Relaxed structures: Hf5S8Se2

One point defect at a time was put into a sheet of Hf5S8Se2: Se-on-S antisite (site 2 of 4); Hf vacancy (next to 4 S and 2 Se); Se vacancy. The perfect cell has 30 atoms. Its lattice was held, and the atoms relaxed.

A sheet of Hf5S8Se2, relaxed in r2SCAN:
30
Lattice="15.9942 -0.0021 0 -0.8442 7.3048 0 0 0 16.17" pbc="T T F"
Se 11.354 3.162 6.4
Se 10.932 6.815 6.4
S 8.37 0.967 6.645
S 14.783 1.708 6.633
S 7.948 4.62 6.645
S 14.361 5.361 6.633
S 2.14 0.247 6.728
S 5.026 2.431 6.747
S 1.718 3.899 6.728
S 4.604 6.083 6.747
Hf 12.648 1.462 8.007
Hf 9.244 2.919 8.039
Hf 12.226 5.114 8.007
Hf 8.822 6.571 8.039
Hf 0 0 8.085
Hf 6.328 0.731 8.131
Hf -0.422 3.652 8.085
Hf 5.906 4.384 8.131
Hf 2.924 2.189 8.163
Hf 2.502 5.841 8.163
S 10.546 1.22 9.423
S 13.432 3.403 9.442
S 10.124 4.872 9.423
S 13.01 7.056 9.442
S 0.789 1.942 9.537
S 7.202 2.683 9.525
S 0.367 5.594 9.537
S 6.78 6.335 9.525
Se 4.218 0.488 9.77
Se 3.796 4.14 9.77

A sheet of Hf5S8Se2, relaxed in PBEsol:
30
Lattice="15.7559 -0.0037 0 -0.8324 7.2025 0 0 0 16.17" pbc="T T F"
Se 11.183 3.116 6.393
Se 10.766 6.718 6.393
S 8.253 0.954 6.634
S 14.56 1.682 6.622
S 7.836 4.555 6.634
S 14.143 5.284 6.622
S 2.108 0.243 6.708
S 4.953 2.396 6.722
S 1.692 3.845 6.708
S 4.536 5.997 6.722
Hf 12.458 1.439 8.018
Hf 9.107 2.877 8.047
Hf 12.042 5.04 8.018
Hf 8.69 6.479 8.047
Hf 0 0 8.085
Hf 6.233 0.72 8.123
Hf -0.416 3.601 8.085
Hf 5.817 4.321 8.123
Hf 2.882 2.158 8.152
Hf 2.466 5.76 8.152
S 10.387 1.202 9.448
S 9.971 4.803 9.448
S 0.78 1.915 9.548
S 7.087 2.644 9.536
S 13.231 3.354 9.462
S 0.364 5.517 9.548
S 6.671 6.245 9.536
S 12.815 6.955 9.462
Se 4.157 0.481 9.777
Se 3.741 4.082 9.777

A neutral Se-on-S antisite (site 2 of 4) in a sheet of Hf5S8Se2, 30-atom cell, relaxed in r2SCAN:
30
Lattice="15.9942 -0.0021 0 -0.8442 7.3048 0 0 0 16.17" pbc="T T F"
Se 11.345 3.161 6.418
Se 10.925 6.814 6.419
Se 2.141 0.247 6.522
S 14.761 1.713 6.633
S 14.341 5.351 6.633
S 8.377 0.968 6.665
S 1.714 3.899 6.718
S 7.958 4.621 6.666
S 5.048 2.438 6.752
S 4.627 6.081 6.752
Hf 12.642 1.464 8.023
Hf 12.22 5.111 8.024
Hf 6.331 0.731 8.141
Hf 9.244 2.918 8.065
Hf 15.568 3.65 8.077
Hf 5.915 4.385 8.145
Hf 8.823 6.572 8.065
Hf 15.129 7.3 8.079
Hf 2.933 2.203 8.152
Hf 2.514 5.83 8.152
S 10.547 1.221 9.448
S 10.125 4.871 9.448
S 0.797 1.933 9.516
S 7.2 2.679 9.545
S 13.44 3.404 9.455
S 0.372 5.605 9.516
S 6.779 6.338 9.545
S 13.009 7.055 9.451
Se 4.201 0.486 9.756
Se 3.796 4.141 9.767

A neutral Se-on-S antisite (site 2 of 4) in a sheet of Hf5S8Se2, 30-atom cell, relaxed in PBEsol:
30
Lattice="15.7559 -0.0037 0 -0.8324 7.2025 0 0 0 16.17" pbc="T T F"
Se 11.176 3.115 6.409
Se 10.761 6.717 6.411
Se 2.107 0.244 6.504
S 14.541 1.687 6.624
S 14.126 5.275 6.624
S 8.259 0.954 6.651
S 4.972 2.401 6.727
S 1.686 3.844 6.702
S 7.846 4.557 6.651
S 4.556 5.996 6.727
Hf 12.452 1.441 8.032
Hf 12.037 5.038 8.033
Hf 6.237 0.721 8.132
Hf 2.89 2.172 8.146
Hf 9.107 2.877 8.07
Hf 15.336 3.597 8.079
Hf 5.826 4.322 8.134
Hf 2.477 5.749 8.145
Hf 8.691 6.479 8.07
Hf 14.904 7.197 8.084
S 10.388 1.204 9.47
S 0.788 1.906 9.531
S 13.238 3.355 9.474
S 9.971 4.802 9.47
S 0.369 5.527 9.531
S 12.813 6.955 9.47
S 7.086 2.641 9.554
S 6.67 6.247 9.555
Se 4.14 0.479 9.766
Se 3.742 4.083 9.773

A neutral Hf vacancy (next to 4 S and 2 Se) in a sheet of Hf5S8Se2, 30-atom cell, spin-polarized, relaxed in r2SCAN (doubtful: the cell, or its vacuum, may be too small for this result):
29
Lattice="15.9942 -0.0021 0 -0.8442 7.3048 0 0 0 16.17" pbc="T T F"
Se 11.218 3.802 6.184
Se 10.952 6.175 6.185
S 8.337 0.97 6.485
S 7.871 4.62 6.521
S 4.956 2.433 6.691
S 4.535 6.063 6.691
S 2.092 0.239 6.795
S 1.641 3.878 6.819
S 14.408 5.325 6.836
S 14.75 1.687 6.925
Hf 9.253 2.901 7.929
Hf 8.831 6.598 7.928
Hf 6.327 0.727 7.974
Hf 5.934 4.386 8.037
Hf 2.903 2.186 8.19
Hf 2.47 5.826 8.188
Hf 12.321 5.101 8.334
Hf 15.122 7.294 8.276
Hf 15.517 3.62 8.357
S 10.753 1.251 8.875
S 7.211 2.669 9.407
S 10.013 4.863 9.399
S 6.787 6.354 9.407
S 12.991 7.132 9.494
S 0.897 1.921 9.704
S 13.466 3.463 9.671
S 0.47 5.614 9.704
Se 4.302 0.489 9.755
Se 3.847 4.141 9.776

A neutral Hf vacancy (next to 4 S and 2 Se) in a sheet of Hf5S8Se2, 30-atom cell, spin-polarized, relaxed in PBEsol (doubtful: the cell, or its vacuum, may be too small for this result):
29
Lattice="15.7559 -0.0037 0 -0.8324 7.2025 0 0 0 16.17" pbc="T T F"
Se 11.076 3.726 6.259
Se 10.801 6.102 6.259
S 8.243 0.954 6.504
S 7.798 4.549 6.535
S 4.901 2.402 6.638
S 4.482 5.972 6.647
S 2.031 0.236 6.738
S 1.611 3.841 6.74
S 14.135 5.278 6.824
S 14.497 1.678 6.911
Hf 6.232 0.712 7.953
Hf 9.123 2.857 7.977
Hf 5.84 4.326 8.024
Hf 8.705 6.502 7.976
Hf 2.855 2.159 8.111
Hf 2.412 5.755 8.129
Hf 15.692 0.016 8.268
Hf 15.284 3.56 8.28
Hf 12.125 5.047 8.42
S 10.67 1.234 8.886
S 7.072 2.622 9.426
S 6.653 6.259 9.427
S 9.833 4.787 9.473
Se 4.214 0.493 9.723
S 0.903 1.921 9.67
S 13.283 3.369 9.671
Se 3.766 4.082 9.743
S 0.467 5.534 9.672
S 12.859 6.965 9.654

A neutral Se vacancy in a sheet of Hf5S8Se2, 30-atom cell, spin-polarized, relaxed in r2SCAN:
29
Lattice="15.9942 -0.0021 0 -0.8442 7.3048 0 0 0 16.17" pbc="T T F"
Se 10.99 6.822 6.484
S 2.126 0.25 6.606
S 1.677 3.898 6.639
S 4.597 6.091 6.617
S 8.401 1.042 6.66
S 14.716 1.697 6.662
S 5.017 2.441 6.667
S 7.991 4.561 6.665
S 14.293 5.358 6.669
Hf 0.128 0.012 8.028
Hf 8.819 6.579 8.012
Hf 6.246 0.681 8.056
Hf 2.937 2.199 8.075
Hf -0.415 3.645 8.067
Hf 5.824 4.428 8.057
Hf 2.484 5.823 8.08
Hf 12.837 1.254 8.246
Hf 12.36 5.36 8.248
Hf 8.963 2.888 8.261
S 10.559 1.272 9.372
S 13.394 3.395 9.407
S 10.155 4.816 9.367
S 0.828 1.94 9.502
S 0.413 5.593 9.511
S 6.757 6.332 9.467
S 7.044 2.666 9.611
Se 4.206 0.478 9.704
Se 3.782 4.132 9.71
S 13.198 7.077 9.73

A neutral Se vacancy in a sheet of Hf5S8Se2, 30-atom cell, spin-polarized, relaxed in PBEsol:
29
Lattice="15.7559 -0.0037 0 -0.8324 7.2025 0 0 0 16.17" pbc="T T F"
S 2.087 0.245 6.543
S 14.47 1.689 6.648
S 4.949 2.4 6.617
S 1.645 3.837 6.588
S 4.532 6.006 6.562
Se 10.863 6.717 6.568
S 8.3 1.015 6.665
S 7.897 4.514 6.668
S 14.048 5.255 6.66
Hf 0.135 0.013 7.995
Hf 6.14 0.669 8.037
Hf 2.892 2.165 8.036
Hf 5.722 4.361 8.031
Hf 2.449 5.747 8.035
Hf -0.371 3.603 8.057
Hf 8.659 6.486 8.076
Hf 12.653 1.298 8.278
Hf 8.81 2.847 8.265
Hf 12.197 5.217 8.29
S 10.409 1.28 9.406
S 10.006 4.735 9.417
S 0.824 1.901 9.504
S 13.249 3.348 9.52
S 0.419 5.533 9.511
S 6.619 6.235 9.497
S 6.897 2.626 9.61
Se 4.13 0.473 9.688
Se 3.704 4.078 9.69
S 12.996 6.976 9.719
